Relaxed structures: AlGaN2

The Ga and Al atoms of AlGaN2 were arranged in different patterns on the sites that they share. All patterns used one cell of 12 atoms with 6 of these sites, and the atoms and the lattice relaxed.

AlGaN2 (P-3m1), relaxed in HSE06 (VASP):
{"group": "P-3m1", "cell": {"a": 2.915, "c": 14.305}, "sites": [["Al", "1b", 0, 0, 0.5], ["Al", "2d", "1/3", "2/3", 0.6621], ["Ga", "1a", 0, 0, 0], ["Ga", "2d", "1/3", "2/3", 0.1714], ["N", "2c", 0, 0, 0.2581], ["N", "2d", "1/3", "2/3", 0.419], ["N", "2d", "1/3", "2/3", 0.9143]]}

AlGaN2 (R-3m), relaxed in HSE06 (VASP):
{"group": "R-3m", "cell": {"a": 2.917, "c": 14.296}, "sites": [["Al", "3b", 0, 0, 0.5], ["Ga", "3a", 0, 0, 0], ["N", "6c", 0, 0, 0.2466]]}

AlGaN2 (P3m1), relaxed in HSE06 (VASP):
{"group": "P3m1", "cell": {"a": 2.916, "c": 14.301}, "sites": [["Al", "1b", "1/3", "2/3", 0.4991], ["Al", "1c", "2/3", "1/3", 0.1659], ["Al", "1c", "2/3", "1/3", 0.6612], ["Ga", "1a", 0, 0, 0.3325], ["Ga", "1a", 0, 0, 0.8278], ["Ga", "1b", "1/3", "2/3", 0.9993], ["N", "1a", 0, 0, 0.086], ["N", "1a", 0, 0, 0.5802], ["N", "1b", "1/3", "2/3", 0.2458], ["N", "1b", "1/3", "2/3", 0.7411], ["N", "1c", "2/3", "1/3", 0.4192], ["N", "1c", "2/3", "1/3", 0.9136]]}

AlGaN2 (P3m1), relaxed in PBEsol (VASP):
{"group": "P3m1", "cell": {"a": 2.924, "c": 14.337}, "sites": [["Al", "1b", "1/3", "2/3", 0.4991], ["Al", "1c", "2/3", "1/3", 0.1658], ["Al", "1c", "2/3", "1/3", 0.6613], ["Ga", "1a", 0, 0, 0.3324], ["Ga", "1a", 0, 0, 0.8279], ["Ga", "1b", "1/3", "2/3", 0.9993], ["N", "1a", 0, 0, 0.0861], ["N", "1a", 0, 0, 0.5802], ["N", "1b", "1/3", "2/3", 0.2457], ["N", "1b", "1/3", "2/3", 0.7411], ["N", "1c", "2/3", "1/3", 0.4193], ["N", "1c", "2/3", "1/3", 0.9136]]}

AlGaN2 (P3m1), relaxed in r2SCAN (VASP):
{"group": "P3m1", "cell": {"a": 2.921, "c": 14.325}, "sites": [["Al", "1b", "1/3", "2/3", 0.4991], ["Al", "1c", "2/3", "1/3", 0.1659], ["Al", "1c", "2/3", "1/3", 0.6612], ["Ga", "1a", 0, 0, 0.3325], ["Ga", "1a", 0, 0, 0.8278], ["Ga", "1b", "1/3", "2/3", 0.9993], ["N", "1a", 0, 0, 0.0862], ["N", "1a", 0, 0, 0.5802], ["N", "1b", "1/3", "2/3", 0.2456], ["N", "1b", "1/3", "2/3", 0.7408], ["N", "1c", "2/3", "1/3", 0.4195], ["N", "1c", "2/3", "1/3", 0.9135]]}
